Relaxed structures: Pt

In pure Pt, a fraction x of the Pt atoms was replaced by Ir. Every composition used one cell of 4 atoms, and the atoms and the lattice relaxed.

IrPt3 (Pm-3m), relaxed in PBE (VASP):
{"group": "Pm-3m", "cell": {"a": 3.943}, "sites": [["Ir", "1a", 0, 0, 0], ["Pt", "3c", 0, 0.5, 0.5]]}

IrPt (P4/mmm), relaxed in PBE (VASP):
{"group": "P4/mmm", "cell": {"a": 2.781, "c": 3.893}, "sites": [["Ir", "1a", 0, 0, 0], ["Pt", "1d", 0.5, 0.5, 0.5]]}

Ir3Pt (Pm-3m), relaxed in PBE (VASP):
{"group": "Pm-3m", "cell": {"a": 3.895}, "sites": [["Ir", "3d", 0, 0, 0.5], ["Pt", "1b", 0.5, 0.5, 0.5]]}
